Relaxed structures: Ca2Mn2O2SSe

In Ca2Mn2O2SSe, one Mn atom in 8 (9-fold site) was replaced by Al, Fe or Cu. All runs used one cell of 32 atoms, in which the atoms and the lattice relaxed.

Ca2Mn2O2SSe (P1), spin-polarized, relaxed in HSE06:
32
Lattice="-6.797 -5.7376 -0.0097 6.8221 -1.9139 -5.8741 6.7737 -1.9133 5.8926" pbc="T T T"
Mn 2.969 -5.738 -5.228
O 3.231 -5.74 -3.25
O 3.23 -1.915 -3.249
Ca 4.505 -7.653 -2.958
Ca 4.505 -3.827 -2.958
S 6.803 -1.914 -2.97
Mn 1.464 -5.739 -2.358
Mn 1.463 -1.913 -2.357
Mn 8.261 -3.827 -2.348
O 8.055 -7.651 -0.337
O 1.257 -5.738 -0.347
O 8.054 -3.826 -0.337
O 1.256 -1.912 -0.346
Se -2.284 -5.738 -0.059
Ca 0.051 -7.651 0.004
Se 4.514 -7.651 -0.05
Ca -6.747 -5.737 -0.005
Ca 6.848 -5.739 0.014
Ca 0.05 -3.825 0.004
Se 4.514 -3.825 -0.05
Mn 2.944 -5.738 0.655
Mn 9.741 -3.826 0.665
Mn 2.944 -1.912 0.656
O 3.207 -5.74 2.634
O 3.206 -1.914 2.634
Ca 4.481 -7.653 2.925
S 6.78 -5.739 2.913
S -0.018 -3.826 2.904
Ca 4.48 -3.827 2.925
S 6.779 -1.914 2.913
Mn 1.439 -5.739 3.526
Se 4.49 -3.825 5.833

Ca2Mn2O2SSe (P1), spin-polarized, relaxed in PBEsol (doubtful: it relaxed to a cell whose proportions differ from the given one's by over 8%):
32
Lattice="-6.5657 -5.6416 -0.1175 6.4973 -1.8833 -5.6238 6.6368 -1.8808 5.8555" pbc="T T T"
Mn 2.679 -5.644 -4.942
O 3.103 -5.645 -3.076
O 3.103 -1.883 -3.075
S -0.034 -7.523 -2.9
Ca -2.245 -5.644 -2.877
Ca 4.322 -7.526 -2.762
Ca 4.321 -3.764 -2.761
Mn 1.314 -5.644 -2.42
Mn 7.88 -3.764 -2.303
O 1.314 -5.643 -0.455
O 1.314 -1.881 -0.454
O 7.881 -7.525 -0.339
O 7.881 -3.763 -0.338
Ca -6.46 -5.641 -0.127
Ca 0.107 -7.523 -0.012
Se -2.257 -5.643 -0.023
Ca 0.106 -3.761 -0.011
Se 4.31 -7.525 0.093
Ca 6.673 -5.643 0.105
Se 4.309 -3.763 0.094
Se 10.876 -5.645 0.209
Mn 2.749 -5.643 0.798
Mn 2.749 -1.881 0.799
Mn 9.316 -3.763 0.914
O 3.173 -5.643 2.664
O 3.172 -1.881 2.665
S 0.036 -7.522 2.84
S 0.035 -3.76 2.84
S 6.602 -5.642 2.956
Ca 4.391 -3.763 2.979
Mn 1.384 -5.642 3.32
Mn 7.95 -3.762 3.436

Ca2Mn2O2SSe (P1), spin-polarized, relaxed in r2SCAN:
32
Lattice="-6.7243 -5.7302 -0.027 6.7348 -1.9122 -5.8303 6.7164 -1.9109 5.8825" pbc="T T T"
Mn 2.899 -5.733 -5.173
O 3.202 -5.733 -3.22
O 3.201 -1.912 -3.22
S 0.016 -7.641 -2.967
Ca 4.46 -7.643 -2.925
Ca 4.459 -3.822 -2.924
Mn 1.438 -5.731 -2.363
Mn 1.437 -1.909 -2.363
Mn 8.163 -3.821 -2.337
O 1.253 -5.731 -0.367
O 1.252 -1.91 -0.367
O 7.978 -7.643 -0.341
O 7.978 -3.822 -0.341
Se -2.283 -5.732 -0.052
Ca 0.052 -7.642 -0.002
Se 4.443 -7.643 -0.026
Ca -6.673 -5.73 -0.028
Ca 6.777 -5.732 0.024
Ca 0.052 -3.821 -0.002
Se 4.442 -3.823 -0.026
Mn 2.89 -5.733 0.683
Mn 9.615 -3.824 0.709
Mn 2.89 -1.912 0.683
O 3.192 -5.732 2.636
O 3.192 -1.911 2.636
S 0.007 -7.64 2.889
Ca 4.45 -7.642 2.932
S 6.733 -5.731 2.914
S 0.008 -3.819 2.888
Ca 4.45 -3.822 2.932
Mn 1.429 -5.73 3.494
Se 4.433 -3.822 5.831

Al substituting for Mn (9-fold site) in Ca2Mn2O2SSe (P1), 1 in 8, spin-polarized, relaxed in HSE06:
32
Lattice="-6.8007 -5.7206 0.0535 6.8672 -1.8922 -5.9121 6.7212 -1.9061 5.8234" pbc="T T T"
Al 2.957 -5.983 -5.185
O 3.181 -5.704 -3.445
O 3.231 -1.88 -3.3
Ca 4.483 -3.784 -2.984
S 6.702 -1.92 -2.953
Mn 1.43 -5.777 -2.402
Mn 8.266 -3.764 -2.408
Mn 1.483 -1.902 -2.371
O 1.295 -5.751 -0.392
O 8.058 -3.776 -0.396
O 1.219 -1.93 -0.382
O 8.236 -7.564 -0.314
Se 4.581 -7.633 -0.087
Se -2.204 -5.666 -0.055
Se 4.469 -3.731 -0.08
Ca 0.044 -7.623 0.04
Ca 6.862 -5.661 -0.027
Ca 0.101 -3.828 0.002
Se -2.418 -2.084 -0.02
Ca -6.678 -5.733 0.139
Mn 9.785 -3.813 0.533
Mn 2.999 -5.705 0.581
Mn 2.788 -1.622 0.737
O 3.169 -5.715 2.577
O 3.195 -1.885 2.669
S 6.752 -5.723 2.835
Ca 4.44 -7.616 2.874
Ca -2.317 -5.743 2.947
S -0.048 -3.812 2.924
Ca 4.44 -3.798 2.873
S -0.046 -7.593 2.951
Mn 1.435 -5.693 3.513

Al substituting for Mn (9-fold site) in Ca2Mn2O2SSe (P1), 1 in 8, spin-polarized, relaxed in PBEsol (doubtful: it relaxed to a cell whose proportions differ from the given one's by over 8%):
32
Lattice="-6.5555 -5.6488 -0.0545 6.5388 -1.8824 -5.6762 6.5668 -1.8771 5.7781" pbc="T T T"
Al 2.95 -5.641 -5.164
O 2.993 -5.648 -3.393
O 3.131 -1.872 -3.063
Ca -2.18 -5.655 -2.886
Ca 4.285 -7.527 -2.804
S 6.479 -5.67 -2.809
Ca 4.293 -3.767 -2.8
S 6.54 -1.898 -2.836
Mn 7.859 -3.803 -2.404
Mn 1.304 -5.667 -2.341
O 1.307 -1.877 -0.481
O 1.286 -5.666 -0.401
O 7.862 -3.78 -0.434
O 7.993 -7.505 -0.26
Se 4.303 -7.557 0.034
Se -2.265 -5.689 -0.032
Ca -6.412 -5.643 -0.047
Ca 0.138 -3.758 0.011
Se 4.278 -3.73 0.037
Ca 6.633 -5.624 0.053
Se 10.861 -5.6 0.076
Ca 6.669 -1.915 0.063
Mn 2.789 -5.651 0.767
Mn 9.205 -3.719 0.884
Mn 2.632 -1.915 0.854
O 3.158 -5.642 2.653
O 3.137 -1.89 2.678
S -0.003 -7.479 2.867
S 6.58 -5.643 2.888
Ca 4.385 -3.754 2.895
Mn 1.372 -5.613 3.305
Mn 7.887 -3.733 3.328

Al substituting for Mn (9-fold site) in Ca2Mn2O2SSe (P1), 1 in 8, spin-polarized, relaxed in r2SCAN:
32
Lattice="-6.7346 -5.7047 0.0395 6.7974 -1.8975 -5.8781 6.6703 -1.9038 5.8076" pbc="T T T"
Al 2.965 -5.941 -5.188
O 3.154 -5.698 -3.439
O 3.205 -1.883 -3.281
Ca 4.44 -3.785 -2.95
S 6.647 -1.919 -2.927
Mn 1.421 -5.775 -2.392
Mn 8.176 -3.76 -2.425
Mn 1.463 -1.895 -2.381
O 1.293 -5.744 -0.401
O 8.002 -3.781 -0.423
O 1.232 -1.918 -0.409
O 8.174 -7.569 -0.318
Se 4.524 -7.62 -0.075
Se -2.212 -5.683 -0.053
Se 4.417 -3.739 -0.064
Ca 0.05 -7.619 0.032
Ca 6.806 -5.663 -0.029
Ca 0.113 -3.821 -0.001
Ca -6.612 -5.715 0.12
Mn 2.96 -5.702 0.603
Mn 9.672 -3.799 0.563
Mn 2.693 -1.649 0.806
O 3.155 -5.703 2.579
O 3.183 -1.876 2.68
S 6.723 -5.72 2.833
S -0.026 -7.577 2.932
Ca 4.418 -7.603 2.872
Ca -2.288 -5.715 2.931
S -0.033 -3.804 2.91
Ca 4.419 -3.79 2.866
Mn 1.419 -5.684 3.477
Se 4.288 -3.951 5.787

Fe substituting for Mn (9-fold site) in Ca2Mn2O2SSe (P1), 1 in 8, spin-polarized, relaxed in HSE06:
32
Lattice="-6.778 -5.7395 0.0027 6.8127 -1.9132 -5.8809 6.7432 -1.9131 5.8753" pbc="T T T"
Fe 2.899 -5.746 -5.155
O 3.22 -5.742 -3.265
O 3.231 -1.908 -3.26
Ca 4.499 -3.819 -2.978
S 6.787 -1.913 -2.985
Mn 1.453 -5.739 -2.354
Mn 8.249 -3.821 -2.356
Mn 1.472 -1.914 -2.355
O 1.25 -5.74 -0.351
O 8.065 -7.663 -0.33
O 8.03 -3.81 -0.348
O 1.249 -1.919 -0.347
Se 4.519 -7.649 -0.068
Se -2.309 -5.696 -0.053
Se 4.505 -3.829 -0.068
Ca 0.034 -7.644 0.006
Ca 6.844 -5.73 0.002
Ca 0.039 -3.826 0.007
Ca 0.042 -0.018 0.003
Mn 2.943 -5.743 0.636
Mn 9.731 -3.825 0.63
Mn 2.948 -1.906 0.635
O 3.195 -5.741 2.614
O 3.195 -1.914 2.62
S -0.02 -7.649 2.908
Ca 4.464 -7.649 2.917
Ca -2.308 -5.748 2.904
S 6.762 -5.737 2.89
S -0.013 -3.831 2.912
Ca 4.461 -3.829 2.918
Mn 1.445 -5.744 3.531
Se 4.428 -3.872 5.822

Fe substituting for Mn (9-fold site) in Ca2Mn2O2SSe (P1), 1 in 8, spin-polarized, relaxed in PBEsol (doubtful: it relaxed to a cell whose proportions differ from the given one's by over 8%):
32
Lattice="-6.5507 -5.6453 -0.099 6.497 -1.8833 -5.6329 6.6052 -1.8811 5.828" pbc="T T T"
Fe 2.631 -5.657 -4.892
O 3.077 -5.65 -3.093
O 3.107 -1.878 -3.085
Ca -2.233 -5.642 -2.863
Ca 4.318 -7.533 -2.783
Ca 4.31 -3.764 -2.783
S 6.514 -1.884 -2.797
Mn 1.302 -5.65 -2.42
Mn 7.87 -3.759 -2.323
O 1.317 -5.648 -0.471
O 1.31 -1.886 -0.458
O 7.861 -3.747 -0.359
O 7.889 -7.541 -0.329
Ca -6.449 -5.664 -0.1
Ca 0.093 -7.518 -0.01
Se -2.274 -5.604 -0.016
Ca 0.099 -3.762 -0.011
Se 4.323 -7.52 0.073
Ca 6.682 -5.636 0.096
Se 4.309 -3.769 0.074
Se 10.818 -5.692 0.181
Mn 2.758 -5.649 0.773
Mn 2.762 -1.879 0.774
Mn 9.319 -3.753 0.868
O 3.151 -5.644 2.645
O 3.16 -1.883 2.647
S 0.029 -7.52 2.841
S 0.034 -3.768 2.845
S 6.585 -5.641 2.927
Ca 4.373 -3.765 2.967
Mn 1.378 -5.651 3.338
Mn 7.927 -3.761 3.407

Fe substituting for Mn (9-fold site) in Ca2Mn2O2SSe (P1), 1 in 8, spin-polarized, relaxed in r2SCAN:
32
Lattice="-6.7055 -5.7321 -0.0103 6.7286 -1.9106 -5.8385 6.6822 -1.9104 5.8588" pbc="T T T"
Fe 2.819 -5.74 -5.085
O 3.191 -5.735 -3.229
O 3.203 -1.906 -3.234
S 0.019 -7.644 -2.967
Ca 4.455 -3.813 -2.949
Mn 1.426 -5.733 -2.367
Mn 1.452 -1.911 -2.356
Mn 8.156 -3.816 -2.345
O 1.248 -5.733 -0.382
O 7.95 -3.802 -0.355
O 1.241 -1.917 -0.366
O 7.988 -7.655 -0.333
Ca 0.034 -7.631 -0.001
Se 4.449 -7.637 -0.048
Se -2.309 -5.684 -0.048
Ca 6.775 -5.721 0.012
Ca 0.039 -3.822 0
Se 4.434 -3.825 -0.049
Ca 0.041 -0.02 0.001
Mn 2.89 -5.735 0.66
Mn 9.61 -3.818 0.663
Mn 2.898 -1.902 0.657
O 3.176 -5.733 2.614
O 3.18 -1.911 2.617
S 0.006 -7.638 2.893
Ca 4.431 -7.639 2.919
Ca -2.266 -5.742 2.891
S 6.713 -5.728 2.888
S 0.014 -3.826 2.897
Ca 4.429 -3.824 2.919
Mn 1.434 -5.737 3.504
Se 4.365 -3.873 5.811

Cu substituting for Mn (9-fold site) in Ca2Mn2O2SSe (P1), 1 in 8, spin-polarized, relaxed in HSE06:
32
Lattice="-6.7333 -5.7563 -0.0203 6.747 -1.9178 -5.8588 6.7184 -1.9182 5.9" pbc="T T T"
Cu 2.788 -5.76 -5.056
O 3.239 -5.755 -3.225
O 3.21 -1.905 -3.245
S 0.015 -7.66 -2.989
Ca 4.475 -3.825 -2.976
Mn 1.458 -5.751 -2.357
Mn 8.187 -3.824 -2.327
Mn 1.455 -1.925 -2.344
O 1.234 -5.756 -0.368
O 8.05 -7.687 -0.33
O 7.971 -3.8 -0.322
O 1.213 -1.939 -0.34
Se 4.509 -7.668 -0.058
Se 4.476 -3.844 -0.062
Ca 0.015 -7.661 0.001
Ca -6.671 -5.762 -0.022
Ca 6.834 -5.751 0.017
Se -2.372 -5.698 -0.047
Ca 0.008 -3.843 0.002
Mn 2.925 -5.762 0.637
Mn 9.663 -3.807 0.674
Mn 2.909 -1.938 0.657
O 3.2 -5.76 2.608
O 3.196 -1.927 2.634
Ca 4.448 -7.668 2.938
Ca -2.269 -5.768 2.886
S 6.739 -5.761 2.911
S 0.019 -3.839 2.9
Ca 4.441 -3.843 2.934
S 6.73 -1.922 2.924
Mn 1.458 -5.765 3.524
Se 4.339 -3.905 5.853

Cu substituting for Mn (9-fold site) in Ca2Mn2O2SSe (P1), 1 in 8, spin-polarized, relaxed in PBEsol (doubtful: it relaxed to a cell whose proportions differ from the given one's by over 8%):
32
Lattice="-6.5238 -5.6686 -0.1049 6.4632 -1.8892 -5.6224 6.5827 -1.8877 5.8303" pbc="T T T"
Cu 2.576 -5.672 -4.841
O 3.09 -1.884 -3.077
O 3.068 -5.669 -3
S -0.018 -7.537 -2.886
Ca -2.24 -5.664 -2.856
Ca 4.292 -7.56 -2.788
Ca 4.289 -3.78 -2.788
Mn 1.32 -5.666 -2.398
Mn 7.83 -3.767 -2.307
O 1.317 -5.66 -0.521
O 1.293 -1.909 -0.452
O 7.811 -7.571 -0.351
O 7.826 -3.752 -0.351
Ca -6.405 -5.67 -0.111
Ca 0.082 -7.551 -0.01
Se -2.273 -5.65 -0.016
Ca 0.065 -3.769 -0.008
Se 4.302 -7.545 0.077
Ca 6.681 -5.676 0.096
Se 4.306 -3.791 0.076
Se 10.762 -5.69 0.193
Mn 2.765 -5.663 0.748
Mn 2.75 -1.911 0.774
Mn 9.278 -3.75 0.881
O 3.136 -5.662 2.621
O 3.148 -1.896 2.647
S 0.046 -7.559 2.827
S 0.052 -3.779 2.829
S 6.567 -5.68 2.939
Ca 4.351 -3.777 2.975
Mn 1.379 -5.677 3.331
Mn 7.891 -3.786 3.422

Cu substituting for Mn (9-fold site) in Ca2Mn2O2SSe (P1), 1 in 8, spin-polarized, relaxed in r2SCAN:
32
Lattice="-6.6686 -5.7496 -0.0421 6.6634 -1.9159 -5.7949 6.6722 -1.9151 5.878" pbc="T T T"
Cu 2.689 -5.748 -4.948
O 3.177 -1.908 -3.205
O 3.197 -5.749 -3.122
S 0.013 -7.649 -2.959
Ca 4.426 -3.823 -2.926
Mn 1.421 -5.744 -2.395
Mn 8.092 -3.819 -2.311
Mn 1.423 -1.924 -2.347
O 1.256 -5.746 -0.452
O 1.221 -1.938 -0.359
O 7.965 -7.68 -0.329
O 7.911 -3.795 -0.322
Se 4.446 -7.658 -0.024
Ca 0.023 -7.65 -0.014
Ca -6.598 -5.753 -0.042
Ca 6.785 -5.75 0.04
Se 10.973 -5.816 0.045
Se -2.347 -5.694 -0.038
Ca 0.013 -3.835 -0.011
Se 4.423 -3.841 -0.027
Mn 2.881 -5.753 0.649
Mn 9.559 -3.808 0.715
Mn 2.874 -1.929 0.674
O 3.171 -5.75 2.6
O 3.184 -1.921 2.63
S 0.026 -7.669 2.874
Ca 4.407 -7.658 2.945
Ca -2.231 -5.761 2.87
S 6.688 -5.755 2.918
S 0.048 -3.835 2.871
Ca 4.407 -3.836 2.941
Mn 1.44 -5.761 3.492
